Crystal record: In2AlGaNSb3 (Pmm2)

This crystal was derived from In2Al2NSb3 (Pmm2; itself made from InSb by substitution) by replacing 50% of the Al by Ga in an ordered pattern.

Method
Structure relaxed by r2SCAN in our DFT code. Relaxed separately: the hybrid HSE06 (our DFT code), PBEsol (our DFT code) and the machine-learned potential PET-OMat-S.

Computing times, on virtual CPUs of a shared AMD EPYC server
Method | k-points | One run
r2SCAN (our DFT code) | 9×4×6 | 2.1 min on 1 CPU
r2SCAN (VASP) | 9×4×6 | not given
PBEsol (our DFT code) | 9×4×6 | 81 s on 1 CPU
r2SCAN+SOC (our DFT code) | 9×4×6 | 2.2 min on 2 CPUs
rMS-RPBEl (VASP) | 9×4×6 | not given
HSE06 (our DFT code) | 9×4×6 | 70 s on 6 CPUs
PET-OMat-S | n/a | under 1 s on 1 CPU
One run is the wall time to compute the 8-atom cell from scratch, at fixed geometry with those k-points, plus any analysis of its bands, orbitals and charges, which differs between methods.

A machine-learned potential finds that this structure, once disturbed, distorts and gains at least 57 meV per atom.

Structure
Orthorhombic, Pmm2 (No. 25), with a = 4.167 Å, b = 8.633 Å, c = 5.872 Å
N 1c (1/2, 0, 0.763)
Ga 1a (0, 0, 0.917)
Al 1b (0, 1/2, 0.031)
In 2h (1/2, 0.202, 0.541)
Sb 2g (0, 0.226, 0.225), 1d (1/2, 1/2, 0.757)

Al has 4 Sb at 2.62 to 2.63 Å; In has 1 N at 2.18 and 3 Sb at 2.80 to 2.87 Å; Ga has 2 N at 2.27 and 2 Sb at 2.66 Å.

Properties
Property | r2SCAN | HSE06 | PBEsol | PET-OMat-S
Formation energy (eV/atom) | −0.005 | 0.038 | 0.093 | 0.076
Volume per atom (Å³) | 26.40 | 26.27 | 25.92 | 27.28

It has no band gap in r2SCAN. It has none in HSE06 either.

Stability
At 0 K, r2SCAN finds it unstable, with imaginary vibration at the zone centre (down to 168i cm⁻¹).